Relaxed structures from a DFT study of interstitial Cr in RuSi (P213)

They can include metastable forms and reference structures, such as a clean host or a free molecule. Learned potentials proposed many of the starting structures, and made any amorphous part.

A periodic cell (CrRu36Si36, charge +4), relaxed in r2SCAN:
73
Lattice="0 -4.7051 -9.4102 -9.4102 0 4.7051 -4.7051 9.4102 0" pbc="T T T"
Ru -5.241 2.929 -7.657
Si -2.797 -2.771 -7.495
Si -5.072 -4.381 -6.701
Si -5.089 0.424 -6.678
Si -5.146 5.095 -6.669
Ru -2.886 -0.552 -6.514
Ru -7.584 4.162 -6.522
Ru -7.557 -0.582 -6.358
Ru -6.392 -3.017 -5.361
Si -9.379 -1.965 -5.365
Ru -6.461 1.877 -5.362
Ru -1.784 -2.906 -5.297
Ru -11.17 1.781 -5.262
Si -4.268 -1.944 -5.138
Si -8.982 2.806 -5.13
Si -4.262 2.794 -5.119
Si -11.372 -0.398 -4.283
Si -1.893 -0.426 -4.314
Si -11.326 4.259 -4.32
Si -6.613 4.311 -4.299
Ru -8.85 -4.14 -4.211
Ru -4.085 0.551 -4.184
Ru -8.825 5.251 -4.155
Ru -4.148 5.256 -4.157
Cr -7.665 -1.634 -4.14
Ru -8.82 0.595 -4.132
Si -6.357 0.089 -4.014
Ru -9.978 -1.807 -2.945
Ru -5.297 -1.817 -2.905
Ru -9.966 2.918 -2.91
Ru -5.274 2.871 -2.92
Ru -5.27 7.589 -2.915
Si -12.163 1.926 -2.79
Si -2.794 1.951 -2.81
Si -7.478 6.625 -2.777
Si -7.529 2 -2.718
Si -7.584 -2.998 -2.452
Si -5.118 5.093 -1.951
Si -9.848 0.414 -1.926
Si -5.059 0.41 -1.87
Si -9.785 5.115 -1.928
Ru -7.611 -0.563 -1.773
Ru -2.918 -0.598 -1.804
Ru -12.301 4.125 -1.806
Ru -2.905 4.148 -1.803
Ru -7.599 4.157 -1.788
Ru -1.927 1.723 -0.615
Ru -11.187 1.801 -0.574
Ru -6.512 1.778 -0.555
Ru -6.488 6.484 -0.565
Ru -11.15 6.455 -0.495
Si -9.007 -1.925 -0.381
Si -8.98 2.761 -0.423
Si -4.314 2.77 -0.432
Si -8.95 7.416 -0.426
Si -4.285 7.471 -0.448
Si -6.627 -0.427 0.439
Si -11.355 4.266 0.431
Si -6.607 4.288 0.406
Si -6.653 8.954 0.388
Ru -4.163 0.531 0.544
Ru -4.136 5.271 0.539
Ru -8.856 0.55 0.562
Ru -8.801 5.22 0.594
Ru -9.965 2.883 1.775
Ru -5.256 2.908 1.777
Ru -9.946 7.563 1.785
Si -7.447 1.919 1.903
Si -12.172 6.611 1.944
Si -7.45 6.671 1.863
Si -9.833 0.357 2.764
Si -9.791 5.124 2.765
Ru -12.293 8.821 2.885

A periodic cell (CrRu36Si36, charge +2, atomic moments summing to 1.9 μB), relaxed in r2SCAN:
73
Lattice="0 -4.7051 -9.4102 -9.4102 0 4.7051 -4.7051 9.4102 0" pbc="T T T"
Ru -5.264 2.941 -7.627
Si -2.744 -2.776 -7.488
Si -5.31 0.661 -7.055
Si -5.152 -4.348 -6.675
Si -5.095 5.131 -6.651
Ru -7.63 -0.567 -6.47
Ru -2.946 -0.557 -6.482
Ru -7.621 4.157 -6.509
Ru -6.458 -2.952 -5.29
Cr -5.302 -0.639 -5.346
Ru -11.19 1.806 -5.269
Ru -1.756 -2.964 -5.229
Si -4.034 -2.363 -5.189
Ru -6.539 1.789 -5.239
Si -9.018 -1.962 -5.121
Si -8.989 2.775 -5.092
Si -4.29 2.772 -5.085
Si -11.319 -0.413 -4.268
Si -1.924 -0.419 -4.255
Si -6.61 4.206 -4.292
Si -11.336 4.253 -4.293
Ru -8.816 -4.152 -4.159
Ru -8.951 0.581 -4.093
Ru -8.803 5.12 -4.077
Ru -4.125 5.235 -4.112
Si -6.987 -0.498 -4.019
Ru -4.054 0.632 -4.034
Ru -5.236 -1.859 -2.91
Ru -9.972 -1.838 -2.887
Ru -9.997 2.891 -2.874
Ru -5.258 2.891 -2.862
Ru -5.284 7.584 -2.892
Si -12.174 1.928 -2.759
Si -7.498 1.952 -2.754
Si -7.469 -2.815 -2.731
Si -2.713 1.978 -2.691
Si -7.49 6.614 -2.717
Si -9.885 0.376 -1.888
Si -5.113 0.389 -1.895
Si -9.827 5.088 -1.885
Si -5.122 5.106 -1.92
Ru -2.895 -0.561 -1.754
Ru -12.331 4.133 -1.777
Ru -2.883 4.149 -1.772
Ru -7.63 -0.58 -1.742
Ru -7.62 4.116 -1.749
Ru -6.524 1.756 -0.552
Ru -11.209 1.796 -0.535
Ru -1.783 1.779 -0.525
Ru -11.209 6.479 -0.548
Ru -6.516 6.477 -0.537
Si -8.983 -1.971 -0.368
Si -9.008 2.741 -0.4
Si -4.305 2.756 -0.438
Si -8.998 7.444 -0.423
Si -4.308 7.496 -0.445
Si -6.651 -0.426 0.446
Si -6.685 4.245 0.402
Si -11.338 4.271 0.426
Si -6.659 8.999 0.432
Ru -4.091 5.294 0.469
Ru -8.879 0.536 0.57
Ru -4.157 0.568 0.562
Ru -8.861 5.243 0.59
Ru -9.953 2.887 1.812
Ru -5.29 2.903 1.769
Ru -9.971 7.593 1.787
Si -7.497 1.906 1.922
Si -12.17 6.628 1.942
Si -7.529 6.691 1.932
Si -9.83 0.389 2.788
Si -9.85 5.107 2.777
Ru -12.315 8.844 2.896

A periodic cell (CrRu36Si36, charge +2, atomic moments summing to 3.8 μB), relaxed in r2SCAN:
73
Lattice="0 -4.7051 -9.4102 -9.4102 0 4.7051 -4.7051 9.4102 0" pbc="T T T"
Ru -5.267 2.913 -7.648
Si -2.789 -2.75 -7.477
Si -5.091 -4.296 -6.69
Si -5.111 0.424 -6.658
Si -5.15 5.105 -6.65
Ru -7.57 -0.573 -6.489
Ru -2.895 -0.521 -6.518
Ru -7.6 4.173 -6.489
Ru -6.453 -2.958 -5.335
Ru -1.783 -2.881 -5.288
Ru -11.215 1.751 -5.306
Ru -6.491 1.803 -5.283
Si -8.979 2.759 -5.154
Si -9.006 -1.92 -5.148
Si -4.26 -1.904 -5.144
Si -4.316 2.742 -5.102
Si -11.454 3.96 -4.585
Si -11.366 -0.42 -4.323
Si -6.629 -0.366 -4.308
Si -1.926 -0.395 -4.314
Si -6.576 4.3 -4.305
Ru -8.801 -4.133 -4.172
Ru -8.85 0.582 -4.182
Ru -4.126 0.565 -4.167
Ru -4.159 5.274 -4.155
Ru -8.764 5.287 -4.109
Cr -10.981 5.462 -3.123
Ru -10.016 -1.772 -2.926
Ru -5.293 -1.725 -2.948
Ru -5.246 2.884 -2.91
Ru -9.949 2.955 -2.93
Ru -5.281 7.621 -2.921
Si -12.193 1.935 -2.759
Si -7.447 1.918 -2.775
Si -2.758 1.939 -2.781
Si -7.445 6.675 -2.777
Si -7.797 -2.469 -2.668
Si -9.85 0.472 -1.972
Si -5.105 0.456 -1.941
Si -5.101 5.112 -1.946
Ru -2.922 -0.551 -1.811
Ru -7.65 -0.419 -1.755
Ru -7.492 4.106 -1.765
Ru -2.901 4.146 -1.813
Ru -12.398 4.093 -1.729
Si -9.518 5.042 -1.602
Ru -11.184 1.808 -0.568
Ru -1.78 1.794 -0.57
Ru -11.21 6.49 -0.603
Ru -6.499 6.501 -0.57
Ru -6.468 1.798 -0.535
Si -4.327 7.47 -0.463
Si -9 -1.89 -0.383
Si -8.96 2.748 -0.405
Si -4.267 2.766 -0.423
Si -8.987 7.483 -0.406
Si -6.633 -0.399 0.425
Si -11.364 4.284 0.431
Si -6.576 4.3 0.443
Si -6.63 8.999 0.389
Ru -4.117 0.56 0.546
Ru -4.137 5.276 0.537
Ru -8.864 0.58 0.554
Ru -8.789 5.241 0.601
Ru -9.962 2.917 1.785
Ru -5.221 2.91 1.793
Ru -9.951 7.609 1.777
Si -7.457 1.95 1.892
Si -12.16 6.628 1.867
Si -7.454 6.68 1.933
Si -9.862 0.416 2.743
Si -9.778 5.094 2.782
Ru -12.36 8.834 2.786

A periodic cell (CrRu36Si36, charge +3, atomic moments summing to 2.9 μB), relaxed in r2SCAN:
73
Lattice="0 -4.7051 -9.4102 -9.4102 0 4.7051 -4.7051 9.4102 0" pbc="T T T"
Ru -5.238 2.937 -7.67
Si -2.806 -2.77 -7.493
Si -5.058 -4.37 -6.71
Si -5.116 0.42 -6.685
Si -5.15 5.097 -6.676
Ru -7.563 -0.582 -6.458
Ru -2.901 -0.55 -6.506
Ru -7.582 4.161 -6.53
Ru -6.365 -3.015 -5.382
Si -9.426 -1.789 -5.381
Ru -1.786 -2.905 -5.292
Ru -11.169 1.794 -5.252
Ru -6.443 1.914 -5.341
Si -4.25 -1.957 -5.139
Si -8.968 2.8 -5.12
Si -4.255 2.798 -5.1
Si -11.381 -0.377 -4.262
Si -1.913 -0.427 -4.302
Si -11.318 4.272 -4.318
Si -6.605 4.304 -4.301
Ru -8.833 -4.077 -4.206
Si -6.387 -0.011 -4.205
Ru -4.109 0.551 -4.174
Ru -8.816 5.244 -4.151
Cr -7.695 -1.737 -4.086
Ru -8.832 0.583 -4.125
Ru -4.148 5.265 -4.148
Ru -10.003 -1.799 -2.933
Ru -5.313 -1.835 -2.924
Ru -9.963 2.919 -2.904
Ru -5.26 2.89 -2.893
Ru -5.272 7.593 -2.907
Si -12.163 1.929 -2.786
Si -2.8 1.947 -2.797
Si -7.477 6.617 -2.769
Si -7.492 1.976 -2.747
Si -7.592 -3.024 -2.353
Si -9.835 0.417 -1.918
Si -5.095 0.393 -1.913
Si -9.778 5.114 -1.922
Si -5.105 5.101 -1.94
Ru -7.619 -0.595 -1.768
Ru -2.924 -0.6 -1.819
Ru -12.298 4.122 -1.792
Ru -7.593 4.141 -1.78
Ru -2.883 4.16 -1.793
Ru -1.902 1.721 -0.609
Ru -11.198 1.785 -0.574
Ru -6.511 1.761 -0.562
Ru -6.489 6.481 -0.566
Si -4.304 2.755 -0.453
Ru -11.124 6.454 -0.456
Si -9.023 -1.912 -0.367
Si -8.983 2.748 -0.434
Si -8.94 7.434 -0.409
Si -4.284 7.475 -0.448
Si -6.63 -0.437 0.442
Si -11.361 4.264 0.441
Si -6.611 4.28 0.419
Si -6.655 8.947 0.381
Ru -4.154 0.522 0.527
Ru -4.137 5.277 0.544
Ru -8.851 0.547 0.564
Ru -8.801 5.235 0.587
Ru -9.981 2.888 1.753
Ru -5.23 2.891 1.754
Ru -9.938 7.573 1.802
Si -7.441 1.92 1.904
Si -7.431 6.652 1.886
Si -12.168 6.617 1.958
Si -9.803 5.148 2.746
Si -9.823 0.374 2.769
Ru -12.301 8.829 2.894

A periodic cell (CrRu36Si36, charge +4), relaxed in r2SCAN:
73
Lattice="0 -4.7051 -9.4102 -9.4102 0 4.7051 -4.7051 9.4102 0" pbc="T T T"
Si -2.52 -2.656 -7.794
Ru -5.258 2.893 -7.606
Si -5.105 0.444 -6.664
Si -5.062 5.087 -6.658
Ru -2.863 -0.578 -6.507
Ru -7.581 -0.539 -6.508
Ru -7.592 4.089 -6.493
Cr -3.925 -3.153 -6.236
Ru -1.698 -2.966 -5.319
Ru -11.19 1.813 -5.261
Ru -6.458 -2.904 -5.246
Si -8.927 -1.949 -5.157
Ru -6.458 1.788 -5.247
Si -8.972 2.76 -5.132
Si -4.28 2.806 -5.116
Si -4.38 -1.578 -4.86
Si -11.284 -0.362 -4.299
Si -6.661 -0.406 -4.257
Si -1.895 -0.392 -4.291
Si -11.348 4.278 -4.283
Si -6.595 4.254 -4.273
Ru -8.825 -4.162 -4.169
Ru -8.825 0.59 -4.152
Ru -4.126 0.61 -4.122
Ru -4.124 5.24 -4.144
Ru -8.788 5.311 -4.087
Ru -9.857 -1.763 -2.953
Ru -9.94 2.927 -2.922
Ru -5.239 2.906 -2.888
Ru -5.26 7.586 -2.947
Si -7.488 -2.775 -2.759
Ru -5.282 -1.787 -2.798
Si -12.159 1.932 -2.768
Si -7.437 1.934 -2.758
Si -2.734 1.972 -2.781
Si -7.432 6.632 -2.727
Si -5.094 0.439 -1.887
Si -9.796 0.452 -1.946
Si -9.82 5.097 -1.885
Si -5.093 5.112 -1.929
Ru -7.593 -0.536 -1.804
Ru -2.87 -0.549 -1.793
Ru -12.288 4.141 -1.802
Ru -7.593 4.138 -1.793
Ru -2.869 4.151 -1.779
Ru -11.183 1.789 -0.562
Ru -1.744 1.8 -0.604
Ru -6.469 6.498 -0.558
Ru -6.487 1.791 -0.538
Ru -11.214 6.489 -0.547
Si -8.936 -1.942 -0.417
Si -8.974 2.765 -0.426
Si -4.293 2.8 -0.431
Si -8.971 7.463 -0.428
Si -4.279 7.467 -0.395
Si -6.644 -0.465 0.371
Si -11.328 4.28 0.412
Si -6.652 4.321 0.385
Si -6.601 8.98 0.391
Ru -8.83 0.559 0.545
Ru -8.835 5.253 0.548
Ru -4.13 0.539 0.561
Ru -4.12 5.266 0.551
Ru -9.944 2.907 1.777
Ru -5.272 2.961 1.766
Ru -9.985 7.506 1.768
Si -7.478 1.967 1.913
Si -12.207 6.612 1.948
Si -7.449 6.597 1.938
Si -5.448 0.188 2.59
Si -9.826 0.391 2.726
Si -9.807 5.1 2.776
Ru -12.348 8.846 2.888

A periodic cell (CrRu80Si80, charge +4), relaxed in r2SCAN:
161
Lattice="4.7051 9.4102 9.4102 9.4102 -4.7051 9.4102 4.7051 9.4102 -9.4102" pbc="T T T"
Ru 6.498 8.83 -6.497
Si 5.116 7.464 -5.123
Si 7.462 8.973 -4.263
Si 7.462 13.707 -4.238
Ru 5.263 5.27 -4.145
Ru 5.264 9.984 -4.149
Ru 4.145 7.644 -2.941
Ru 8.851 7.622 -2.911
Ru 8.857 12.326 -2.893
Si 6.64 6.65 -2.771
Si 6.639 11.347 -2.747
Si 4.298 5.141 -1.958
Si 8.978 5.113 -1.935
Si 9 9.83 -1.926
Si 8.998 14.528 -1.922
Ru 6.479 4.148 -1.773
Ru 6.5 8.862 -1.798
Ru 11.201 8.857 -1.776
Ru 2.998 1.683 -0.648
Ru 12.166 6.421 -0.599
Ru 7.613 6.51 -0.572
Ru 7.615 11.203 -0.553
Si 5.127 2.752 -0.412
Si 5.147 7.517 -0.407
Si 9.797 7.474 -0.415
Si 9.817 12.189 -0.405
Si 12.126 4.234 0.412
Si 7.506 4.285 0.405
Si 7.47 9.004 0.416
Si 12.13 9.028 0.446
Si 7.459 13.694 0.421
Ru 0.534 0.575 0.529
Cr 1.737 3.104 0.544
Ru 9.925 5.24 0.571
Ru 5.323 5.292 0.572
Ru 5.264 9.967 0.568
Ru 9.958 9.987 0.568
Ru 9.965 14.681 0.563
Si 3.046 4.82 0.754
Ru 4.122 2.905 1.826
Ru 8.836 2.898 1.801
Ru 4.121 7.606 1.797
Ru 8.845 7.628 1.793
Ru 13.545 7.632 1.758
Ru 8.839 12.329 1.796
Ru 8.845 17.035 1.789
Si 11.303 6.64 1.931
Si 6.637 11.349 1.942
Si 11.33 11.366 1.947
Si 11.35 16.034 1.938
Si 6.628 1.929 1.955
Si 6.662 6.659 1.955
Si 1.849 1.726 2.245
Si 4.316 0.409 2.791
Si 8.983 5.103 2.779
Si 13.665 5.091 2.764
Si 8.988 9.831 2.768
Si 13.659 9.849 2.799
Si 8.987 14.531 2.764
Ru 6.506 4.139 2.929
Ru 11.191 4.137 2.908
Si 4.363 5.134 2.866
Ru 6.476 8.844 2.926
Ru 11.203 8.861 2.908
Ru 11.189 13.562 2.918
Ru 12.319 1.795 4.134
Ru 7.62 6.492 4.147
Ru 12.322 6.512 4.113
Ru 7.606 11.195 4.148
Ru 12.319 15.912 4.15
Ru 2.955 1.767 4.227
Ru 7.626 1.787 4.153
Ru 12.305 11.213 4.152
Si 5.161 2.756 4.318
Si 9.823 2.758 4.289
Si 5.109 7.469 4.305
Si 9.82 7.469 4.28
Si 14.505 7.495 4.326
Si 9.809 12.186 4.285
Si 14.51 12.189 4.312
Si 7.472 -0.409 5.118
Si 7.48 4.291 5.132
Si 12.181 4.309 5.1
Si 7.463 8.986 5.118
Si 12.17 9 5.123
Si 7.481 13.707 5.111
Si 12.166 13.707 5.122
Ru 9.985 0.546 5.289
Ru 5.286 0.561 5.291
Ru 5.268 5.261 5.282
Ru 9.978 5.267 5.257
Ru 5.25 9.971 5.279
Ru 9.972 9.978 5.252
Ru 14.649 9.974 5.271
Ru 14.658 14.671 5.27
Ru 8.842 -1.806 6.48
Ru 8.858 2.916 6.501
Ru 4.129 7.606 6.5
Ru 8.845 7.599 6.486
Ru 13.542 7.615 6.501
Ru 8.838 12.335 6.494
Ru 13.523 12.323 6.497
Si 6.591 -2.749 6.603
Si 11.348 1.983 6.577
Si 6.645 6.627 6.648
Si 11.346 6.635 6.644
Si 6.656 11.328 6.613
Si 11.335 11.351 6.65
Si 6.656 1.938 6.661
Si 16.041 11.326 6.654
Si 9.054 9.758 7.416
Si 9.002 0.438 7.466
Si 8.995 5.126 7.466
Si 13.703 5.131 7.464
Si 13.688 9.82 7.481
Ru 6.502 4.138 7.629
Ru 11.202 4.166 7.609
Ru 6.485 8.824 7.605
Ru 11.213 8.833 7.627
Ru 15.896 8.845 7.622
Ru 15.864 13.51 7.619
Ru 11.23 -0.567 7.756
Si 9.416 -1.962 8.752
Ru 12.351 1.887 8.774
Ru 7.637 1.797 8.871
Ru 7.623 6.494 8.854
Ru 12.33 6.495 8.852
Ru 12.307 11.194 8.854
Ru 17.017 11.186 8.858
Si 9.809 2.829 9.003
Si 5.102 7.47 8.99
Si 9.828 7.468 9.005
Si 14.527 7.47 9.006
Si 14.504 12.155 9.001
Si 7.464 4.302 9.834
Si 12.179 4.313 9.83
Si 7.471 8.953 9.807
Si 12.179 8.992 9.837
Ru 9.99 0.616 10.005
Ru 9.973 5.275 9.978
Ru 9.972 9.956 9.985
Ru 14.665 9.963 9.976
Ru 8.835 2.933 11.224
Ru 8.84 7.621 11.212
Ru 13.551 7.612 11.208
Si 16.044 11.341 11.345
Si 11.276 2.013 11.428
Si 11.347 6.646 11.356
Si 8.988 5.134 12.185
Si 13.686 5.113 12.179
Si 13.695 9.817 12.182
Ru 11.192 4.165 12.345
Ru 11.202 8.841 12.334
Ru 15.897 8.847 12.332
Ru 11.191 -0.554 12.353
Ru 12.309 1.781 13.581
Ru 12.314 6.493 13.562
Si 9.82 7.471 13.705
Si 14.524 7.456 13.676
Si 12.16 4.29 14.55
Si 13.666 5.071 16.887

A periodic cell (CrRu80Si80, charge +2, atomic moments summing to 1.9 μB), relaxed in r2SCAN:
161
Lattice="4.7051 9.4102 9.4102 9.4102 -4.7051 9.4102 4.7051 9.4102 -9.4102" pbc="T T T"
Ru 6.508 8.852 -6.505
Si 5.105 7.51 -5.163
Si 7.477 8.993 -4.292
Si 7.469 13.706 -4.263
Ru 5.314 5.31 -4.244
Ru 5.275 9.979 -4.158
Ru 8.852 7.625 -2.907
Ru 4.136 7.677 -2.936
Ru 8.85 12.323 -2.914
Si 6.666 6.641 -2.777
Si 6.651 11.343 -2.771
Si 4.079 5.401 -2.367
Si 8.986 5.114 -1.935
Si 8.999 9.823 -1.931
Si 8.992 14.528 -1.939
Ru 6.445 4.144 -1.807
Ru 6.484 8.839 -1.797
Ru 11.202 8.846 -1.78
Cr 4.107 4.051 -0.699
Ru 2.946 1.751 -0.569
Ru 7.623 6.497 -0.568
Ru 12.315 6.482 -0.554
Ru 7.62 11.192 -0.565
Si 5.387 2.352 -0.467
Si 5.113 7.491 -0.391
Si 9.824 7.466 -0.414
Si 9.818 12.179 -0.416
Si 7.478 4.305 0.425
Si 12.165 4.286 0.418
Si 7.476 8.991 0.409
Si 12.159 9.001 0.425
Si 7.473 13.697 0.409
Ru 0.58 0.565 0.55
Ru 9.961 5.261 0.566
Ru 5.274 9.966 0.559
Ru 9.969 9.977 0.57
Ru 9.967 14.686 0.558
Si 2.451 4.248 0.664
Ru 5.344 5.367 0.687
Ru 4.188 2.869 1.783
Ru 8.84 2.9 1.784
Ru 4.132 7.644 1.814
Ru 8.869 7.633 1.795
Ru 13.544 7.609 1.793
Ru 8.846 12.329 1.787
Ru 8.846 17.038 1.79
Si 11.341 6.643 1.939
Si 6.646 11.343 1.934
Si 11.347 11.354 1.935
Si 11.348 16.047 1.942
Si 1.949 1.907 1.963
Si 6.642 1.913 1.979
Si 6.7 6.703 1.997
Si 8.99 14.537 2.748
Si 4.308 0.387 2.812
Si 4.306 5.11 2.813
Si 8.988 5.11 2.771
Si 13.706 5.129 2.756
Si 8.998 9.831 2.77
Si 13.663 9.809 2.808
Ru 6.509 4.131 2.941
Ru 11.188 4.137 2.909
Ru 6.496 8.864 2.929
Ru 11.205 8.854 2.923
Ru 11.207 13.561 2.9
Ru 2.92 1.788 4.145
Ru 12.308 1.788 4.139
Ru 12.319 6.493 4.139
Ru 7.608 11.201 4.142
Ru 12.315 11.214 4.15
Ru 12.345 15.91 4.137
Ru 7.627 1.781 4.156
Ru 7.629 6.495 4.162
Si 9.825 12.172 4.246
Si 5.125 2.753 4.291
Si 9.819 2.762 4.292
Si 5.108 7.473 4.292
Si 9.83 7.469 4.29
Si 14.513 7.464 4.296
Si 14.524 12.177 4.297
Si 7.473 -0.418 5.143
Si 7.468 4.294 5.134
Si 12.161 4.306 5.096
Si 7.468 8.992 5.123
Si 12.17 8.998 5.128
Si 7.428 13.668 5.073
Si 12.211 13.709 5.106
Ru 5.271 0.559 5.281
Ru 9.96 0.551 5.285
Ru 5.261 5.271 5.27
Ru 9.97 5.268 5.266
Ru 5.261 9.962 5.272
Ru 9.958 9.983 5.265
Ru 14.666 9.969 5.27
Ru 14.679 14.675 5.281
Ru 8.848 -1.807 6.505
Ru 8.841 2.918 6.5
Ru 4.134 7.614 6.496
Ru 8.85 7.609 6.495
Ru 13.552 7.612 6.494
Ru 8.836 12.342 6.453
Ru 13.554 12.325 6.499
Si 6.636 1.946 6.644
Si 11.284 1.995 6.635
Si 6.643 6.637 6.645
Si 11.349 6.636 6.645
Si 6.623 11.324 6.631
Si 11.38 11.342 6.612
Si 16.046 11.346 6.646
Si 6.641 -2.772 6.654
Si 8.974 9.777 7.445
Si 8.952 0.413 7.477
Si 8.987 5.123 7.467
Si 13.716 5.155 7.469
Si 13.713 9.802 7.465
Ru 11.166 -0.566 7.632
Ru 6.489 4.149 7.62
Ru 11.19 4.159 7.611
Ru 6.492 8.839 7.612
Ru 11.2 8.836 7.606
Ru 15.908 8.838 7.619
Ru 15.9 13.547 7.624
Ru 7.599 1.81 8.849
Ru 17.026 11.197 8.849
Ru 12.279 1.805 8.872
Ru 7.622 6.494 8.852
Ru 12.33 6.492 8.852
Ru 12.368 11.174 8.855
Si 9.787 -1.957 8.985
Si 9.809 2.802 9.009
Si 9.833 7.446 9
Si 5.111 7.471 8.994
Si 14.541 7.46 9.002
Si 14.558 12.17 9.01
Si 7.464 4.299 9.823
Si 12.172 4.278 9.822
Si 7.472 8.947 9.83
Si 12.225 8.937 9.809
Ru 9.869 0.603 10.015
Ru 9.982 5.263 9.972
Ru 10.024 9.826 10.035
Ru 14.683 9.953 9.978
Ru 8.83 2.939 11.208
Ru 8.852 7.59 11.223
Ru 13.562 7.598 11.214
Si 16.051 11.344 11.347
Si 11.33 1.971 11.353
Si 11.352 6.628 11.365
Si 9.005 5.13 12.178
Si 13.701 5.127 12.18
Si 13.692 9.809 12.181
Ru 11.193 4.146 12.341
Ru 15.894 8.842 12.319
Ru 11.193 -0.564 12.355
Ru 11.213 8.817 12.363
Ru 12.312 1.781 13.556
Ru 12.33 6.483 13.568
Si 9.836 7.462 13.723
Si 14.522 7.461 13.704
Si 12.17 4.286 14.539
Si 13.691 5.106 16.884

A periodic cell (CrRu80Si80, charge +3, atomic moments summing to 2.8 μB), relaxed in r2SCAN:
161
Lattice="4.7051 9.4102 9.4102 9.4102 -4.7051 9.4102 4.7051 9.4102 -9.4102" pbc="T T T"
Ru 6.504 8.815 -6.486
Si 5.115 7.466 -5.124
Si 7.467 8.967 -4.251
Ru 5.27 9.995 -4.152
Si 7.474 13.707 -4.241
Ru 5.271 5.281 -4.148
Ru 8.863 7.622 -2.906
Ru 4.148 7.657 -2.946
Ru 8.872 12.332 -2.881
Si 6.646 6.655 -2.77
Si 6.649 11.353 -2.745
Si 4.293 5.144 -1.97
Si 8.984 5.118 -1.942
Si 9.01 9.832 -1.923
Si 9.006 14.54 -1.928
Ru 6.489 4.159 -1.784
Ru 6.506 8.867 -1.801
Ru 11.213 8.857 -1.772
Ru 3.033 1.69 -0.677
Ru 12.212 6.427 -0.599
Ru 7.616 6.513 -0.569
Ru 7.62 11.209 -0.553
Si 5.15 2.753 -0.416
Si 5.157 7.527 -0.402
Si 9.808 7.477 -0.418
Si 9.823 12.199 -0.408
Si 12.142 4.241 0.404
Si 7.497 4.294 0.402
Si 7.474 9.011 0.416
Si 7.466 13.705 0.418
Ru 0.551 0.613 0.54
Si 3.025 4.706 0.524
Si 12.129 9.052 0.457
Cr 1.7 2.992 0.642
Ru 5.306 5.291 0.557
Ru 9.942 5.251 0.559
Ru 5.271 9.978 0.565
Ru 9.96 9.996 0.563
Ru 9.97 14.689 0.563
Ru 4.097 2.9 1.801
Ru 8.84 2.914 1.791
Ru 4.139 7.628 1.801
Ru 8.849 7.631 1.787
Ru 13.517 7.636 1.769
Ru 8.844 12.337 1.793
Ru 8.849 17.037 1.785
Si 6.642 1.938 1.947
Si 11.299 6.645 1.937
Si 6.653 6.667 1.946
Si 6.644 11.358 1.939
Si 11.339 11.373 1.942
Si 11.364 16.029 1.937
Si 1.803 1.686 2.368
Si 4.324 0.416 2.786
Si 4.323 5.123 2.808
Si 8.987 5.115 2.768
Si 13.656 5.092 2.762
Si 8.989 9.835 2.767
Si 13.676 9.856 2.791
Si 8.993 14.536 2.765
Ru 6.493 4.144 2.912
Ru 11.196 4.146 2.902
Ru 6.491 8.854 2.924
Ru 11.198 8.867 2.909
Ru 11.198 13.567 2.914
Ru 7.631 1.798 4.148
Ru 12.322 1.802 4.133
Ru 7.618 6.496 4.136
Ru 12.316 6.516 4.122
Ru 7.612 11.204 4.141
Ru 12.313 11.217 4.145
Ru 12.331 15.91 4.152
Ru 2.991 1.762 4.26
Si 5.174 2.77 4.328
Si 9.827 2.776 4.285
Si 5.113 7.471 4.29
Si 9.819 7.474 4.276
Si 14.489 7.514 4.338
Si 9.818 12.186 4.276
Si 14.519 12.189 4.3
Si 7.476 -0.402 5.108
Si 7.478 4.299 5.118
Si 12.178 4.313 5.1
Si 7.464 8.998 5.12
Si 12.173 9.006 5.121
Si 7.475 13.716 5.119
Si 12.172 13.71 5.119
Ru 9.978 9.977 5.245
Ru 5.302 0.566 5.299
Ru 9.976 0.57 5.269
Ru 5.27 5.267 5.271
Ru 9.975 5.271 5.25
Ru 5.256 9.982 5.272
Ru 14.659 9.979 5.268
Ru 14.668 14.675 5.263
Ru 8.839 -1.791 6.455
Ru 8.857 2.93 6.494
Ru 4.137 7.612 6.489
Ru 8.847 7.602 6.478
Ru 13.547 7.622 6.505
Ru 8.858 12.344 6.472
Ru 13.533 12.328 6.491
Si 6.605 -2.754 6.608
Si 11.357 1.983 6.59
Si 6.644 6.638 6.645
Si 11.346 6.641 6.642
Si 6.666 11.35 6.615
Si 16.05 11.337 6.644
Si 11.336 11.359 6.641
Si 6.66 1.95 6.662
Si 8.999 0.471 7.438
Si 9.053 9.763 7.408
Si 8.994 5.138 7.461
Si 13.707 5.139 7.463
Si 13.695 9.827 7.476
Ru 6.507 4.153 7.627
Ru 11.201 4.181 7.598
Ru 6.484 8.834 7.609
Ru 11.216 8.838 7.621
Ru 15.904 8.852 7.622
Ru 15.876 13.522 7.612
Ru 11.228 -0.541 7.662
Si 9.386 -1.772 8.736
Ru 12.363 1.918 8.783
Ru 12.317 11.205 8.845
Ru 17.026 11.197 8.85
Ru 7.642 1.811 8.864
Ru 7.627 6.505 8.853
Ru 12.334 6.503 8.852
Si 9.826 2.827 8.997
Si 5.112 7.478 8.991
Si 9.83 7.479 9.002
Si 14.532 7.478 9.002
Si 14.514 12.165 8.994
Si 7.473 4.309 9.83
Si 12.183 4.319 9.824
Si 7.48 8.982 9.803
Si 12.186 8.999 9.828
Ru 9.995 0.605 9.985
Ru 9.976 5.282 9.974
Ru 9.99 9.968 9.985
Ru 14.673 9.974 9.971
Ru 8.846 2.931 11.214
Ru 8.844 7.629 11.211
Ru 13.557 7.622 11.203
Si 16.05 11.349 11.343
Si 11.321 1.993 11.385
Si 11.353 6.651 11.35
Si 9 5.133 12.182
Si 13.699 5.123 12.178
Si 13.701 9.827 12.175
Ru 11.2 4.155 12.337
Ru 11.208 8.848 12.331
Ru 15.902 8.858 12.329
Ru 11.187 -0.581 12.359
Ru 12.313 1.773 13.559
Ru 12.318 6.493 13.551
Si 9.828 7.475 13.704
Si 14.53 7.462 13.667
Si 12.169 4.293 14.538
Si 13.685 5.089 16.881
